NaYCl4 (R-3m)

NaYCl4 was derived from NaYF4 (R-3m; itself made from CaF2 by substitution) by replacing F by Cl.

How was it computed?
The geometry is from PBEsol (VASP, 520 eV cutoff) under symmetry constraints. Single-point runs followed with G0W0@PBE (VASP). Values from the machine-learned potential PET-MAD-S 1.6 follow a separate relaxation.

Computing times, on virtual CPUs of a shared server
Method | k-points | One run
PBEsol (VASP) | 6×6×6 | not given
r2SCAN (GPAW) | 6×6×6 | 14 min on 2 CPUs
HSE06 (Quantum ESPRESSO) | 3×3×3 | not given
G0W0@PBE (VASP) | 3×3×3 | not given
PET-MAD-S 1.6 | n/a | under 1 s on 1 CPU
One run is the wall time to compute the 6-atom cell from scratch, at fixed geometry with those k-points, plus any analysis of its bands, orbitals and charges, which differs between methods.

A machine-learned potential finds that this structure, once disturbed, distorts and gains at least 37 meV per atom. The G0W0@PBE k-mesh misses a band edge, which was reached by a step of 0.37 eV along the PBEsol bands.

Where are the atoms?
The crystal is trigonal (R-3m). Its primitive cell in POSCAR format:
NaYCl4
1.0
2.3801 4.1224 0
-2.3801 4.1224 0
0 -2.7483 7.5487
Cl Na Y
4 1 1
Direct
0.1152 0.1152 0.3456
0.3619 0.3619 0.0856
0.6381 0.6381 0.9144
0.8848 0.8848 0.6544
0.5 0.5 0.5
0 0 0

What is known of its stability?
At 0 K, PBEsol finds no imaginary vibration at the zone centre, though PET-MAD-S 1.6 finds it unstable, with imaginary vibration in a supercell of 48 atoms (down to 44i cm⁻¹).

What does the calculation predict?
Band gap (eV): PBEsol gives 4.21, G0W0@PBE gives 6.91
Formation energy (eV/atom): PBEsol gives −2.118, PET-MAD-S 1.6 gives −2.395
Volume per atom (Å³): PBEsol gives 24.69, PET-MAD-S 1.6 gives 25.51
Bulk modulus (GPa): PET-MAD-S 1.6 gives 30
Harmonic-mean electron mass (m_e): PBEsol gives 1.605
Harmonic-mean hole mass (m_e): PBEsol gives 1.04

In PBEsol the gap is direct; the valence edge is mainly Cl p; the conduction edge is mainly Y d.